Computed properties of MgInZn2 (Cmmm)

This crystal was modelled from MgAgZn2 (Cmmm) by replacing Ag by In.

Our DFT code relaxed the cell in r2SCAN, with our DFT code's soft PAW datasets, plane waves to 500 eV, Gaussian smearing of 0.1 eV. A copy was also relaxed with PBEsol (our DFT code).

Computing times, on virtual CPUs of a shared AMD EPYC server
Method | k-points | One run
r2SCAN (our DFT code) | 8×8×12 | 47 s on 1 CPU
PBEsol (our DFT code) | 8×8×12 | 31 s on 1 CPU
HSE06 (our DFT code) | 7×7×10 | 43 s on 4 CPUs
One run is the wall time to compute the 4-atom cell from scratch, at fixed geometry with those k-points, plus any analysis of its bands, orbitals and charges, which differs between methods.

A machine-learned potential finds that this structure, once disturbed, distorts and gains at least 23 meV per atom. The plasma energy is the unscreened one, from the bands' slopes on the Fermi surface, which was sampled on a fine grid of its own, and not on the k-mesh. It is not the plasmon's energy, which is shifted by transitions between bands. Among metals that have been measured, Drude fits to optical data mostly come within 10% of such values for simple and noble metals. They are up to about 40% lower for transition metals and their compounds, and lower still for strongly correlated ones. The mean over directions is a root mean square. The product ρλ of resistivity and mean free path follows from the Fermi surface alone, which was sampled on a fine grid of its own, and not on the k-mesh. It assumes one mean free path λ for all electrons, and gives neither ρ nor λ by itself. The smaller it is, the less resistivity a thin film's or wire's surfaces add. As a guide to real films it is rough: among metals that have been measured, fits to resistivity against thickness match it for some, and are larger for most, at times tenfold. The mean over directions is a harmonic one.

The crystal is orthorhombic (Cmmm). Its primitive cell in extended XYZ format, in Å:
4
Lattice="2.8453 -4.0981 0 2.8453 4.0981 0 0 0 3.2384" pbc="T T T"
Mg 0 0 0
Zn 1.423 2.049 1.619
Zn 1.423 -2.049 1.619
In 2.845 0 0

Property | r2SCAN | PBEsol
Formation energy (eV/atom) | 0.040 | 0.035
Volume per atom (Å³) | 18.88 | 18.58
Drude plasma energy (mean over directions), in eV | 9.21 | 9.65
Resistivity times mean free path, ρλ (mean over directions), in 10⁻¹⁶ Ω m² | 8.38 | 7.44

It has no band gap in r2SCAN. It has none in HSE06 either. BEEF-vdW in the program VASP disagrees on the volume per atom, giving 20.39 Å³. r2SCAN+D4 in our DFT code has no result, as its dispersion term jumps near this geometry. The machine-learned potential MACE-MPA-0 has no result, as it relaxes the crystal to another structure.

At 0 K, PBEsol finds it unstable, with imaginary vibration at the zone centre (down to 34i cm⁻¹). In r2SCAN it is unstable against its elements.